Relaxed structures: Pb3VPO8

In Pb3VPO8, every V atom was replaced by As, Nb or Ta. Each began in the structure of Pb3VPO8, and the atoms and the lattice relaxed within its symmetry.

Pb3VPO8 (R3m), unstable to distortion according to a learned potential, relaxed in rev-vdW-DF2 (VASP):
{"group": "R3m", "cell": {"a": 5.596, "c": 20.313}, "sites": [["O", "3a", 0, 0, 0.327], ["O", "3a", 0, 0, 0.6782], ["O", "9b", 0.1674, 0.3348, 0.5658], ["O", "9b", 0.1812, 0.3625, 0.0961], ["P", "3a", 0, 0, 0.4035], ["Pb", "3a", 0, 0, 0.0046], ["Pb", "3a", 0, 0, 0.2107], ["Pb", "3a", 0, 0, 0.7958], ["V", "3a", 0, 0, 0.5945]]}

Pb3NbPO8 (R3m), held on the lattice of Pb3VPO8, relaxed in rev-vdW-DF2 (VASP):
{"group": "R3m", "cell": {"a": 5.596, "c": 20.312}, "sites": [["Nb", "3a", 0, 0, 0.5951], ["O", "3a", 0, 0, 0.3266], ["O", "3a", 0, 0, 0.6844], ["O", "9b", 0.1775, 0.355, 0.5635], ["O", "9b", 0.1816, 0.3633, 0.0964], ["P", "3a", 0, 0, 0.4033], ["Pb", "3a", 0, 0, 0.0069], ["Pb", "3a", 0, 0, 0.2053], ["Pb", "3a", 0, 0, 0.7989]]}
